Relaxed structures: CdSiP2

The amount of Ga in CdSiP2 was varied, by putting it in place of one Cd atom in cells of 40 and 16 atoms. In each cell the atoms and the lattice relaxed.

CdSiP2 (I-42d), relaxed in r2SCAN+D4+SOC (our DFT code):
{"group": "I-42d", "cell": {"a": 5.673, "c": 10.442}, "sites": [["Cd", "4a", 0, 0, 0], ["P", "8d", 0.2043, 0.75, 0.625], ["Si", "4b", 0, 0, 0.5]]}

Ga substituting for Cd in CdSiP2 (I-42d), 10% Ga, relaxed in r2SCAN (our DFT code):
{"group": "I-4", "cell": {"a": 12.703, "c": 10.434}, "sites": [["Cd", "2d", 0, 0.5, 0.75], ["Cd", "8g", 0.0982, 0.3009, 0.9978], ["Cd", "8g", 0.0993, 0.8002, 0.2524], ["Ga", "2b", 0, 0, 0.5], ["P", "8g", 0.0314, 0.6404, 0.376], ["P", "8g", 0.0384, 0.1609, 0.6185], ["P", "8g", 0.058, 0.1327, 0.124], ["P", "8g", 0.0706, 0.6598, 0.8717], ["P", "8g", 0.2325, 0.2415, 0.3739], ["Si", "2a", 0, 0, 0], ["Si", "2c", 0, 0.5, 0.25], ["Si", "8g", 0.1005, 0.2986, 0.4994], ["Si", "8g", 0.101, 0.803, 0.749]]}

Ga substituting for Cd in CdSiP2 (I-42d), 10% Ga, relaxed in PBEsol (our DFT code):
{"group": "I-4", "cell": {"a": 12.561, "c": 10.504}, "sites": [["Cd", "2d", 0, 0.5, 0.75], ["Cd", "8g", 0.0974, 0.3016, 0.9981], ["Cd", "8g", 0.0993, 0.8001, 0.2522], ["Ga", "2b", 0, 0, 0.5], ["P", "8g", 0.0326, 0.6412, 0.376], ["P", "8g", 0.0393, 0.1595, 0.6191], ["P", "8g", 0.0573, 0.1343, 0.1238], ["P", "8g", 0.0701, 0.6587, 0.8719], ["P", "8g", 0.2348, 0.2419, 0.3741], ["Si", "2a", 0, 0, 0], ["Si", "2c", 0, 0.5, 0.25], ["Si", "8g", 0.1009, 0.2979, 0.4987], ["Si", "8g", 0.1013, 0.8029, 0.7494]]}

Ga substituting for Cd in CdSiP2 (I-42d), 10% Ga, relaxed in r2SCAN+D4+SOC (our DFT code):
{"group": "I-4", "cell": {"a": 12.643, "c": 10.405}, "sites": [["Cd", "2d", 0, 0.5, 0.75], ["Cd", "8g", 0.0978, 0.3012, 0.9978], ["Cd", "8g", 0.0994, 0.8001, 0.2524], ["Ga", "2b", 0, 0, 0.5], ["P", "8g", 0.0315, 0.6405, 0.3761], ["P", "8g", 0.0385, 0.1603, 0.6184], ["P", "8g", 0.0578, 0.133, 0.1239], ["P", "8g", 0.0708, 0.6596, 0.8716], ["P", "8g", 0.233, 0.2415, 0.374], ["Si", "2a", 0, 0, 0], ["Si", "2c", 0, 0.5, 0.25], ["Si", "8g", 0.1007, 0.2982, 0.4993], ["Si", "8g", 0.1011, 0.8032, 0.7491]]}

Ga substituting for Cd in CdSiP2 (I-42d), 10% Ga, relaxed in HSE06 (our DFT code):
{"group": "I-4", "cell": {"a": 12.701, "c": 10.428}, "sites": [["Cd", "2d", 0, 0.5, 0.75], ["Cd", "8g", 0.0981, 0.301, 0.9979], ["Cd", "8g", 0.0993, 0.8001, 0.2524], ["Ga", "2b", 0, 0, 0.5], ["P", "8g", 0.0311, 0.6403, 0.376], ["P", "8g", 0.0384, 0.1609, 0.6183], ["P", "8g", 0.0579, 0.1326, 0.1241], ["P", "8g", 0.0708, 0.6599, 0.8717], ["P", "8g", 0.2324, 0.2413, 0.3739], ["Si", "2a", 0, 0, 0], ["Si", "2c", 0, 0.5, 0.25], ["Si", "8g", 0.1006, 0.2985, 0.4992], ["Si", "8g", 0.1009, 0.8032, 0.749]]}

Ga substituting for Cd in CdSiP2 (I-42d), 10% Ga, relaxed in LDA (CP2K):
{"group": "I-4", "cell": {"a": 12.476, "c": 10.445}, "sites": [["Cd", "2d", 0, 0.5, 0.75], ["Cd", "8g", 0.0974, 0.3018, 0.9981], ["Cd", "8g", 0.0994, 0.8001, 0.2519], ["Ga", "2b", 0, 0, 0.5], ["P", "8g", 0.0323, 0.6413, 0.3758], ["P", "8g", 0.0392, 0.1595, 0.6191], ["P", "8g", 0.0574, 0.1342, 0.1237], ["P", "8g", 0.0703, 0.6586, 0.8719], ["P", "8g", 0.2346, 0.2416, 0.3741], ["Si", "2a", 0, 0, 0], ["Si", "2c", 0, 0.5, 0.25], ["Si", "8g", 0.1009, 0.2977, 0.4987], ["Si", "8g", 0.1012, 0.8029, 0.7494]]}

Ga substituting for Cd in CdSiP2 (I-42d), 25% Ga, relaxed in r2SCAN (our DFT code):
16
Lattice="-2.829 -2.822 -5.1359 -2.829 -2.822 5.1359 -5.7293 5.7153 0" pbc="T T T"
Cd -2.845 -2.82 -5.122
P -6.86 1.445 -3.89
P -4.444 -1.334 -3.775
Si -5.676 -2.804 -2.554
Ga -2.847 0.018 -2.515
P -4.212 1.633 -1.351
P -7.211 4.118 -1.351
P -4.257 -3.986 -1.296
P -7.095 -1.623 -1.296
Si -8.475 -2.804 -0.003
Si -2.877 -2.804 -0.003
Cd -5.678 0.034 0.014
P -7.392 1.484 1.246
P -4.079 -1.452 1.361
Si -8.54 0.054 2.566
Cd -5.711 2.876 2.56

Ga substituting for Cd in CdSiP2 (I-42d), 25% Ga, relaxed in PBEsol (our DFT code):
16
Lattice="-2.8108 -2.8045 -5.1281 -2.8108 -2.8045 5.1281 -5.6895 5.6769 0" pbc="T T T"
Cd -2.828 -2.798 -5.113
P -6.833 1.437 -3.885
P -4.402 -1.329 -3.772
Si -5.639 -2.787 -2.55
Ga -2.828 0.017 -2.513
P -4.228 -3.98 -1.295
P -7.049 -1.595 -1.295
P -4.191 1.608 -1.343
P -7.154 4.103 -1.343
Si -8.421 -2.787 -0.003
Si -2.856 -2.788 -0.003
Cd -5.638 0.028 0.015
P -7.323 1.47 1.244
P -4.065 -1.442 1.356
Si -8.483 0.051 2.561
Cd -5.673 2.855 2.553

Ga substituting for Cd in CdSiP2 (I-42d), 25% Ga, relaxed in r2SCAN+D4+SOC (our DFT code):
16
Lattice="-2.819 -2.8117 -5.1103 -2.819 -2.8117 5.1103 -5.7099 5.6953 0" pbc="T T T"
P -6.838 1.44 -3.871
P -4.425 -1.329 -3.756
Si -5.656 -2.794 -2.542
Ga -2.837 0.018 -2.503
P -4.242 -3.974 -1.29
P -7.069 -1.613 -1.29
P -4.197 1.624 -1.345
P -7.187 4.107 -1.345
Si -8.445 -2.794 -0.003
Si -2.867 -2.793 -0.003
Cd -5.657 0.036 0.015
Cd -0.017 0 0.015
P -7.365 1.479 1.24
P -4.068 -1.447 1.354
Cd -5.692 2.866 2.548
Si -8.511 0.054 2.554

Ga substituting for Cd in CdSiP2 (I-42d), 25% Ga, relaxed in LDA (CP2K):
16
Lattice="-2.7913 -2.7841 -5.1059 -2.7913 -2.7841 5.1059 -5.649 5.6347 0" pbc="T T T"
Cd -2.808 -2.782 -5.09
P -6.781 1.424 -3.867
P -4.372 -1.32 -3.755
Si -5.599 -2.768 -2.538
Ga -2.808 0.017 -2.506
P -4.199 -3.949 -1.287
P -6.999 -1.586 -1.287
P -4.159 1.597 -1.34
P -7.105 4.071 -1.34
Si -8.362 -2.769 -0.003
Si -2.837 -2.766 -0.003
Cd -5.599 0.031 0.016
P -7.275 1.46 1.239
P -4.035 -1.431 1.351
Si -8.424 0.05 2.55
Cd -5.632 2.834 2.543
